Relaxed structures: MoCo2Ni

One point defect at a time was put into MoCo2Ni: Ni vacancy; Mo-on-Ni antisite; Mo vacancy. The perfect cell has 32 atoms. Its lattice was held, and the atoms relaxed.

MoCo2Ni (I4/mmm), relaxed in r2SCAN:
{"group": "I4/mmm", "cell": {"a": 3.608, "c": 6.982}, "sites": [["Co", "4d", 0, 0.5, 0.25], ["Mo", "2a", 0, 0, 0], ["Ni", "2b", 0, 0, 0.5]]}

A neutral Ni vacancy in MoCo2Ni (I4/mmm), 32-atom cell, relaxed in r2SCAN:
{"group": "I4/mmm", "cell": {"a": 7.216, "c": 13.964}, "sites": [["Co", "16n", 0, 0.2484, 0.3754], ["Co", "16n", 0, 0.2502, 0.1245], ["Mo", "4d", 0, 0.5, 0.25], ["Mo", "4e", 0, 0, 0.25], ["Mo", "8h", 0.2432, 0.2432, 0.5], ["Ni", "2a", 0, 0, 0], ["Ni", "4c", 0, 0.5, 0], ["Ni", "8f", 0.25, 0.25, 0.25]]}

A neutral Ni vacancy in MoCo2Ni (I4/mmm), 32-atom cell, relaxed in PBEsol:
{"group": "I4/mmm", "cell": {"a": 7.186, "c": 13.946}, "sites": [["Co", "16n", 0, 0.2485, 0.3753], ["Co", "16n", 0, 0.25, 0.1244], ["Mo", "4d", 0, 0.5, 0.25], ["Mo", "4e", 0, 0, 0.2499], ["Mo", "8h", 0.2431, 0.2431, 0.5], ["Ni", "2a", 0, 0, 0], ["Ni", "4c", 0, 0.5, 0], ["Ni", "8f", 0.25, 0.25, 0.25]]}

A neutral Mo-on-Ni antisite in MoCo2Ni (I4/mmm), 32-atom cell, relaxed in r2SCAN:
{"group": "I4/mmm", "cell": {"a": 7.216, "c": 13.964}, "sites": [["Co", "16n", 0, 0.2507, 0.3736], ["Co", "16n", 0, 0.2524, 0.1264], ["Mo", "2b", 0, 0, 0.5], ["Mo", "4d", 0, 0.5, 0.25], ["Mo", "4e", 0, 0, 0.2507], ["Mo", "8h", 0.2427, 0.2427, 0], ["Ni", "2a", 0, 0, 0], ["Ni", "4c", 0, 0.5, 0], ["Ni", "8f", 0.25, 0.25, 0.25]]}

A neutral Mo-on-Ni antisite in MoCo2Ni (I4/mmm), 32-atom cell, relaxed in PBEsol:
{"group": "I4/mmm", "cell": {"a": 7.186, "c": 13.946}, "sites": [["Co", "16n", 0, 0.251, 0.3737], ["Co", "16n", 0, 0.2521, 0.1265], ["Mo", "2b", 0, 0, 0.5], ["Mo", "4d", 0, 0.5, 0.25], ["Mo", "4e", 0, 0, 0.2507], ["Mo", "8h", 0.243, 0.243, 0], ["Ni", "2a", 0, 0, 0], ["Ni", "4c", 0, 0.5, 0], ["Ni", "8f", 0.25, 0.25, 0.25]]}

A neutral Mo vacancy in MoCo2Ni (I4/mmm), 32-atom cell, spin-polarized, relaxed in r2SCAN:
{"group": "I4/mmm", "cell": {"a": 7.216, "c": 13.964}, "sites": [["Co", "16n", 0, 0.2383, 0.1208], ["Co", "16n", 0, 0.2496, 0.3754], ["Mo", "2b", 0, 0, 0.5], ["Mo", "4c", 0, 0.5, 0], ["Mo", "8f", 0.25, 0.25, 0.25], ["Ni", "4d", 0, 0.5, 0.25], ["Ni", "4e", 0, 0, 0.2498], ["Ni", "8h", 0.248, 0.248, 0]]}

A neutral Mo vacancy in MoCo2Ni (I4/mmm), 32-atom cell, spin-polarized, relaxed in PBEsol:
{"group": "I4/mmm", "cell": {"a": 7.186, "c": 13.946}, "sites": [["Co", "16n", 0, 0.2423, 0.1233], ["Co", "16n", 0, 0.2498, 0.375], ["Mo", "2b", 0, 0, 0.5], ["Mo", "4c", 0, 0.5, 0], ["Mo", "8f", 0.25, 0.25, 0.25], ["Ni", "4d", 0, 0.5, 0.25], ["Ni", "4e", 0, 0, 0.2497], ["Ni", "8h", 0.2465, 0.2465, 0]]}
